HgZrPd (P4/nmm)

HgZrPd was derived from MgTiPd (P21/m) by replacing Ti by Hf, then replacing Mg by Hg, then replacing Hf by Zr.

We optimised the atoms and lattice with plane-wave PBEsol in our DFT code, keeping the symmetry. For comparison we relaxed it with the machine-learned potential SevenNet-l3i5 and r2SCAN (our DFT code).

Computing times, on virtual CPUs of a shared Intel Xeon server
Method | k-points | One run
PBEsol (our DFT code) | 12×12×4 | 2.1 min on 1 CPU
rMS-RPBEl (VASP) | 12×12×4 | not given
r2SCAN (our DFT code) | 12×12×4 | 1.7 min on 1 CPU
SevenNet-l3i5 | n/a | under 1 s on 1 CPU
PBEsol+DMFT (w2dynamics) | 12×12×4 | not given
One run is the wall time to compute the 6-atom cell from scratch, at fixed geometry with those k-points, plus any analysis of its bands, orbitals and charges, which differs between methods. DMFT's k-points and times are for primitive cells, which can have fewer atoms, and one run covers its bands and all the iterations of its loop.

PBEsol: This metal's shear constants change too much with the k-mesh or smearing to give. The density of states is a broadened average over interpolated bands, and can be 20% or more from the value at the Fermi level itself.

The crystal is tetragonal (P4/nmm). Its primitive cell in POSCAR format:
HgZrPd
1.0
3.4044 0 0.2345
0 3.4125 0
-0.6722 0 9.7589
Hg Zr Pd
2 2 2
Direct
0.25 0.75 0.092
0.75 0.25 0.908
0.25 0.75 0.4022
0.75 0.25 0.5978
0.25 0.75 0.7411
0.75 0.25 0.2589

Property | Method and value
Formation energy (eV/atom) | PBEsol gives −0.414, SevenNet-l3i5 gives −0.394, r2SCAN gives −0.406
Volume per atom (Å³) | PBEsol gives 18.99, SevenNet-l3i5 gives 20.65, r2SCAN gives 19.79
Bulk modulus (GPa) | PBEsol gives 106, SevenNet-l3i5 gives 67, r2SCAN gives 91
Density of states at E_F (states/eV per atom) | PBEsol gives 0.54, r2SCAN gives 0.47
Highest phonon at Γ (cm⁻¹) | PBEsol gives 223, SevenNet-l3i5 gives 197, r2SCAN gives 221

It has no band gap in PBEsol. Dynamical mean-field theory (PBEsol+DMFT in w2dynamics; U = 5.1 eV and J = 0.7 eV on Pd d) describes the paramagnet at 600 K. Such results depend on U and J. The paramagnet is a Fermi liquid. It has a mass enhancement of 1.0 and no large unscreened d moment.

At 0 K, PBEsol finds no imaginary vibration at the zone centre.